Relaxed structures: K2TaNbO6

In K2TaNbO6, one Nb atom in 4 was replaced by Ge, Sn or Hf. All runs used one cell of 40 atoms, in which the atoms and the lattice relaxed.

Hf substituting for Nb in K2TaNbO6 (Pm), 1 in 4, spin-polarized, relaxed in PBEsol:
40
Lattice="-0.0005 0 8.031 8.0042 0 -4.0161 -0.0003 8.0095 4.0155" pbc="T T T"
O 4.003 1.938 -0.067
O 6.074 4.005 -0.084
Ta 3.997 0.003 -0.019
Ta 7.999 0 -0.014
Nb 7.998 4.005 0.036
O 0 0 1.938
O 4.002 0 1.945
K 1.997 2.006 1.976
K 6.006 2.006 1.975
O 4.002 4.005 1.994
K 6.006 6.004 1.975
O 6.01 0.011 3.95
O 0.012 1.994 3.944
O 4.003 2 3.95
O 7.993 1.994 3.943
O 2 4.005 3.938
O 6.006 4.005 3.938
O 0.012 6.015 3.944
O 4.003 6.01 3.95
O 7.993 6.015 3.943
O 6.01 7.998 3.95
O 1.999 0.011 3.95
Ta 7.999 0 4.002
Nb 4.001 4.005 3.956
O 1.999 7.998 3.95
O 0 4.005 5.943
O 4.002 4.005 5.9
O 0 0 5.953
O 4.002 0 5.961
K 1.995 2.005 5.983
K 6.007 2.005 5.983
K 1.995 6.004 5.983
K 6.007 6.005 5.983
O 1.93 4.005 7.947
Hf 4.001 4.005 7.971
O 4.002 6.072 7.964
Ta 3.996 8.006 8.012
Nb 0.004 4.005 8.068
O -0.001 4.005 9.959
K 1.996 6.003 10.007
